Relaxed structures: Sn3GeS4Se4

In Sn3GeS4Se4, every Ge atom was replaced by Si, Ti or Zr. Each began in the structure of Sn3GeS4Se4, and the atoms and the lattice relaxed within its symmetry.

Sn3GeS4Se4 (P2/m), relaxed in rev-vdW-DF2 (VASP):
{"group": "P2/m", "cell": {"a": 6.01, "b": 3.717, "c": 12.857, "beta": 90.52}, "sites": [["Ge", "1b", 0, 0.5, 0], ["S", "2m", 0.243, 0, 0.5881], ["S", "2n", 0.2356, 0.5, 0.8413], ["Se", "2m", 0.2585, 0, 0.0741], ["Se", "2n", 0.2758, 0.5, 0.3341], ["Sn", "1f", 0, 0.5, 0.5], ["Sn", "2m", 0.0022, 0, 0.2468]]}

Sn3SiS4Se4 (P2/m), relaxed in rev-vdW-DF2 (VASP):
{"group": "P2/m", "cell": {"a": 6.073, "b": 3.688, "c": 12.72, "beta": 90.31}, "sites": [["S", "2m", 0.2383, 0, 0.591], ["S", "2n", 0.2202, 0.5, 0.8485], ["Se", "2m", 0.2512, 0, 0.0678], ["Se", "2n", 0.2798, 0.5, 0.3345], ["Si", "1b", 0, 0.5, 0], ["Sn", "1f", 0, 0.5, 0.5], ["Sn", "2m", 0.0122, 0, 0.2443]]}

Sn3TiS4Se4 (P2/m), relaxed in rev-vdW-DF2 (VASP):
{"group": "P2/m", "cell": {"a": 5.924, "b": 3.703, "c": 12.943, "beta": 90.44}, "sites": [["S", "2m", 0.2457, 0, 0.5872], ["S", "2n", 0.2335, 0.5, 0.842], ["Se", "2m", 0.2637, 0, 0.0716], ["Se", "2n", 0.2798, 0.5, 0.3344], ["Sn", "1f", 0, 0.5, 0.5], ["Sn", "2m", 0.0037, 0, 0.2472], ["Ti", "1b", 0, 0.5, 0]]}

Sn3ZrS4Se4 (P2/m), relaxed in rev-vdW-DF2 (VASP):
{"group": "P2/m", "cell": {"a": 6.019, "b": 3.755, "c": 13.034, "beta": 91.36}, "sites": [["S", "2m", 0.2409, 0, 0.5875], ["S", "2n", 0.2353, 0.5, 0.8339], ["Se", "2m", 0.2749, 0, 0.0801], ["Se", "2n", 0.2754, 0.5, 0.3377], ["Sn", "1f", 0, 0.5, 0.5], ["Sn", "2m", 0.0046, 0, 0.2501], ["Zr", "1b", 0, 0.5, 0]]}

Sn3SiS4Se4 (P2/m), held on the lattice of Sn3GeS4Se4, relaxed in r2SCAN+D3(BJ) (VASP):
{"group": "P2/m", "cell": {"a": 6.115, "b": 3.686, "c": 12.738, "beta": 90.73}, "sites": [["S", "2m", 0.2294, 0, 0.5923], ["S", "2n", 0.2113, 0.5, 0.8482], ["Se", "2m", 0.2463, 0, 0.0682], ["Se", "2n", 0.2744, 0.5, 0.3358], ["Si", "1b", 0, 0.5, 0], ["Sn", "1f", 0, 0.5, 0.5], ["Sn", "2m", 0.0163, 0, 0.244]]}

Sn3SiS4Se4 (P2/m), held on the lattice of Sn3GeS4Se4, relaxed in rev-vdW-DF2 (VASP):
{"group": "P2/m", "cell": {"a": 6.008, "b": 3.719, "c": 12.854, "beta": 90.49}, "sites": [["S", "2m", 0.2392, 0, 0.591], ["S", "2n", 0.222, 0.5, 0.8493], ["Se", "2m", 0.2523, 0, 0.0683], ["Se", "2n", 0.2798, 0.5, 0.3342], ["Si", "1b", 0, 0.5, 0], ["Sn", "1f", 0, 0.5, 0.5], ["Sn", "2m", 0.0112, 0, 0.2439]]}
